Relaxed structures: Ca2NH

One point defect at a time was put into Ca2NH: N vacancy; Ca vacancy; H interstitial. The perfect cell has 32 atoms. Its lattice was held, and the atoms relaxed.

Ca2NH (Fd-3m), relaxed in r2SCAN:
{"group": "Fd-3m", "origin": 2, "cell": {"a": 10.061}, "sites": [["Ca", "32e", 0.012, 0.012, 0.238], ["H", "16d", 0, 0, 0.5], ["N", "16c", 0, 0, 0]]}

A neutral N vacancy in Ca2NH (Fd-3m), 32-atom cell, spin-polarized, relaxed in r2SCAN:
{"group": "P2/m", "cell": {"a": 7.114, "b": 7.114, "c": 10.061, "beta": 90.0}, "sites": [["Ca", "2m", 0.0285, 0, 0.7529], ["Ca", "2m", 0.4822, 0, 0.74], ["Ca", "2n", 0.019, 0.5, 0.7591], ["Ca", "2n", 0.4798, 0.5, 0.7635], ["Ca", "4o", 0.2506, 0.2749, 0.9886], ["Ca", "4o", 0.2623, 0.2389, 0.5135], ["H", "1a", 0, 0, 0], ["H", "1d", 0.5, 0, 0], ["H", "1f", 0, 0.5, 0.5], ["H", "1h", 0.5, 0.5, 0.5], ["H", "4o", 0.248, 0.2308, 0.2364], ["N", "1b", 0, 0.5, 0], ["N", "1e", 0.5, 0.5, 0], ["N", "1g", 0.5, 0, 0.5], ["N", "4o", 0.2498, 0.2481, 0.7473]]}

A neutral N vacancy in Ca2NH (Fd-3m), 32-atom cell, spin-polarized, relaxed in PBEsol:
{"group": "P2/m", "cell": {"a": 7.055, "b": 7.055, "c": 9.978, "beta": 90.0}, "sites": [["Ca", "2m", 0.0275, 0, 0.7533], ["Ca", "2m", 0.4833, 0, 0.7411], ["Ca", "2n", 0.0195, 0.5, 0.7595], ["Ca", "2n", 0.4799, 0.5, 0.7637], ["Ca", "4o", 0.2506, 0.2732, 0.99], ["Ca", "4o", 0.262, 0.2375, 0.5134], ["H", "1a", 0, 0, 0], ["H", "1d", 0.5, 0, 0], ["H", "1f", 0, 0.5, 0.5], ["H", "1h", 0.5, 0.5, 0.5], ["H", "4o", 0.2498, 0.2489, 0.2487], ["N", "1b", 0, 0.5, 0], ["N", "1e", 0.5, 0.5, 0], ["N", "1g", 0.5, 0, 0.5], ["N", "4o", 0.2498, 0.2473, 0.747]]}

A neutral Ca vacancy in Ca2NH (Fd-3m), 32-atom cell, spin-polarized, relaxed in r2SCAN:
31
Lattice="5.0306 0 5.0306 5.0306 0 -5.0306 0 10.0613 0" pbc="T T T"
Ca 3.894 6.209 -3.885
N 3.779 3.784 -3.766
H 3.713 8.726 -3.556
Ca 3.66 3.656 -1.37
Ca 6.419 6.429 -1.378
N 1.264 3.784 -1.252
H 1.475 8.726 -1.318
N 6.131 8.789 -1.263
N 3.785 1.269 -1.245
H 6.27 3.8 -1.244
H 3.808 6.244 -1.223
Ca 3.833 8.932 -1.198
Ca 6.203 1.133 -1.123
Ca 1.145 6.209 -1.137
Ca 1.14 3.916 1.14
N 3.768 8.789 1.1
Ca 3.908 1.133 1.172
H 1.242 1.218 1.242
H 3.787 3.8 1.239
Ca 6.207 8.914 1.177
N 6.299 1.237 1.268
N 1.259 6.314 1.259
H 6.288 6.309 1.257
Ca 8.691 1.361 1.37
Ca 6.417 3.655 1.387
Ca 3.652 6.429 1.389
Ca 1.37 8.684 1.37
Ca 6.4 1.361 3.66
H 3.674 1.509 3.674
N 3.76 6.132 3.76
Ca 3.899 3.843 3.899

A neutral Ca vacancy in Ca2NH (Fd-3m), 32-atom cell, spin-polarized, relaxed in PBEsol:
31
Lattice="4.9888 0 4.9888 4.9888 0 -4.9888 0 9.9776 0" pbc="T T T"
Ca 3.862 6.165 -3.854
N 3.75 3.748 -3.731
H 3.68 8.663 -3.546
Ca 3.635 3.637 -1.353
Ca 6.377 6.384 -1.354
H 1.443 8.663 -1.308
N 3.75 1.265 -1.239
N 1.258 3.748 -1.239
H 6.217 3.76 -1.233
H 3.77 6.187 -1.219
N 6.065 8.728 -1.246
Ca 3.781 8.836 -1.208
Ca 6.155 1.119 -1.118
Ca 1.134 6.165 -1.127
Ca 1.139 3.885 1.139
N 3.743 8.728 1.077
Ca 3.871 1.119 1.166
H 1.236 1.216 1.236
H 3.756 3.76 1.228
H 6.238 6.255 1.249
Ca 6.149 8.837 1.16
N 6.248 1.234 1.259
Ca 8.621 1.341 1.345
N 1.257 6.265 1.257
Ca 6.359 3.63 1.37
Ca 3.635 6.384 1.389
Ca 1.364 8.62 1.364
Ca 6.333 1.341 3.632
H 3.656 1.476 3.656
N 3.741 6.065 3.741
Ca 3.859 3.802 3.859

A neutral H interstitial in Ca2NH (Fd-3m), 32-atom cell, spin-polarized, relaxed in r2SCAN:
{"group": "P-4m2", "cell": {"a": 7.114, "c": 10.061}, "sites": [["Ca", "4j", 0, 0.2293, 0.3878], ["Ca", "4j", 0, 0.2633, 0.866], ["Ca", "4k", 0.2266, 0.5, 0.6388], ["Ca", "4k", 0.2684, 0.5, 0.1147], ["H", "1a", 0, 0, 0], ["H", "4j", 0, 0.2927, 0.1522], ["H", "4k", 0.2587, 0.5, 0.3811], ["N", "4j", 0, 0.2491, 0.6264], ["N", "4k", 0.2485, 0.5, 0.8768]]}

A neutral H interstitial in Ca2NH (Fd-3m), 32-atom cell, spin-polarized, relaxed in PBEsol:
{"group": "P-4m2", "cell": {"a": 7.055, "c": 9.978}, "sites": [["Ca", "4j", 0, 0.23, 0.3874], ["Ca", "4j", 0, 0.263, 0.867], ["Ca", "4k", 0.2271, 0.5, 0.6387], ["Ca", "4k", 0.2686, 0.5, 0.1151], ["H", "1a", 0, 0, 0], ["H", "4j", 0, 0.2903, 0.1502], ["H", "4k", 0.2579, 0.5, 0.3806], ["N", "4j", 0, 0.249, 0.6263], ["N", "4k", 0.2488, 0.5, 0.8767]]}
